Relaxed structures: LaCl3

In LaCl3, one Cl atom in 18 was replaced by S, Se or Br. All runs used one cell of 24 atoms, in which the atoms and the lattice relaxed.

LaCl3 (P-3), relaxed in PBE (Quantum ESPRESSO):
{"group": "P-3", "cell": {"a": 7.605, "c": 4.379}, "sites": [["Cl", "6g", 0.0865, 0.3918, 0.75], ["La", "2d", "1/3", "2/3", 0.2499]]}

S substituting for Cl in LaCl3 (P-3), 1 in 18, spin-polarized, relaxed in PBE (Quantum ESPRESSO):
24
Lattice="-3.8234 -6.5917 4.3864 7.651 -0.0031 4.3851 -3.8204 6.58 4.3714" pbc="T T T"
Cl -1.838 -2.02 3.293
Cl 2.693 -0.554 3.309
Cl -0.828 2.598 3.281
Cl -1.974 -4.572 5.526
Cl 0.862 -2.593 5.48
La -3.856 -2.164 5.465
La 3.842 -2.202 5.474
Cl -2.662 0.561 5.495
Cl 5.011 0.571 5.505
Cl 1.851 2.008 5.462
Cl -3.001 3.996 5.477
La -0.025 4.399 5.48
Cl 2.669 -0.558 7.643
La 0.076 -4.412 7.675
Cl 3.017 -4.022 7.665
S -1.917 -2.169 7.656
Cl -5.028 -0.539 7.672
La -3.835 2.192 7.669
La 3.819 2.204 7.661
Cl -0.836 2.574 7.664
Cl 1.998 4.572 7.664
Cl -2.632 0.528 9.8
Cl 1.842 2.002 9.841
Cl 0.836 -2.579 9.858

Se substituting for Cl in LaCl3 (P-3), 1 in 18, spin-polarized, relaxed in PBE (Quantum ESPRESSO):
24
Lattice="-3.8238 -6.6065 4.3979 7.7251 -0.0452 4.3968 -3.8686 6.5931 4.3389" pbc="T T T"
Cl -1.858 -2.039 3.309
Cl 2.749 -0.604 3.317
Cl -0.875 2.615 3.259
La -3.916 -2.142 5.448
Cl 1.889 1.976 5.444
Cl 0.946 -2.664 5.475
La 3.904 -2.264 5.479
Cl 5.059 0.522 5.526
Cl -2.736 0.593 5.45
Cl -3.045 4.003 5.472
La -0.041 4.358 5.457
Cl -1.947 -4.541 5.606
Se -1.806 -2.071 7.607
Cl 2.698 -0.612 7.628
Cl -0.838 2.529 7.621
Cl 2.003 4.54 7.643
La 0.152 -4.49 7.704
Cl 3.083 -4.087 7.693
Cl -5.064 -0.53 7.678
La -3.874 2.195 7.653
La 3.836 2.177 7.654
Cl -2.656 0.497 9.777
Cl 1.855 1.965 9.829
Cl 0.875 -2.628 9.873

Br substituting for Cl in LaCl3 (P-3), 1 in 18, relaxed in PBE (Quantum ESPRESSO):
24
Lattice="-3.7829 -6.5867 4.3854 7.6413 -0.0433 4.3859 -3.8584 6.6311 4.3865" pbc="T T T"
Cl -1.819 -2.014 3.291
Cl 2.667 -0.608 3.303
Cl -0.843 2.617 3.3
Cl -1.97 -4.571 5.497
Cl 0.884 -2.629 5.464
La -3.82 -2.18 5.467
La 3.841 -2.241 5.479
Cl 4.967 0.538 5.497
Cl -2.711 0.615 5.453
Cl 1.818 2.012 5.475
Cl -3.021 4.032 5.483
La -0.05 4.403 5.499
La 0.042 -4.44 7.681
Cl 3.009 -4.047 7.676
Br -1.685 -1.857 7.675
Cl 2.663 -0.609 7.661
Cl -4.973 -0.545 7.676
La -3.857 2.222 7.676
La 3.788 2.179 7.671
Cl -0.865 2.581 7.663
Cl 1.958 4.576 7.671
Cl 0.878 -2.622 9.887
Cl -2.701 0.598 9.884
Cl 1.798 2.003 9.862
